Ti4Co5Cu (P4/mmm)

The starting structure is that of Ti4Co5Ni (P4/mmm), with Ni replaced by Cu.

Method
VASP relaxed the cell in PBEsol, with PBE PAW potentials (Ti_sv, Co, Cu), a 500 eV cutoff, Gaussian smearing of 0.1 eV. That geometry also served for rSCAN (Quantum ESPRESSO). A copy was also relaxed with the machine-learned potential PET-OMat-S.

Computing times, on virtual CPUs of a shared server
Method | k-points | One run
PBEsol (VASP) | 10×10×2 | not given
rSCAN (Quantum ESPRESSO) | 10×10×2 | 15 min on 12 CPUs
PET-OMat-S | n/a | under 1 s on 1 CPU
One run is the wall time to compute the 10-atom cell from scratch, at fixed geometry with those k-points, plus any analysis of its bands, orbitals and charges, which differs between methods.

The density of states is a broadened average over interpolated bands, and can be 20% or more from the value at the Fermi level itself. The properties listed below are for a state with no moment on Co.

Properties
Property | PBEsol | PET-OMat-S | rSCAN
Formation energy (eV/atom) | −0.336 | −0.317 | n/a
Volume per atom (Å³) | 12.16 | 12.76 | n/a
Bulk modulus (GPa) | n/a | 157 | n/a
Density of states at E_F (states/eV per atom) | 0.85 | n/a | 0.78

It has no band gap in PBEsol, and the states at the Fermi level are mainly Co d and Ti d.

Stability
At 0 K, PET-OMat-S finds no imaginary vibration in a supercell of 40 atoms.

Structure
The crystal is tetragonal (P4/mmm). Its primitive cell in POSCAR format:
Ti4Co5Cu
1.0
2.9641 0 0
0 2.9641 0
0 0 13.843
Ti Co Cu
4 5 1
Direct
0.5 0.5 0.1863
0.5 0.5 0.3962
0.5 0.5 0.6038
0.5 0.5 0.8137
0 0 0.9024
0 0 0.0976
0 0 0.2956
0 0 0.5
0 0 0.7044
0.5 0.5 0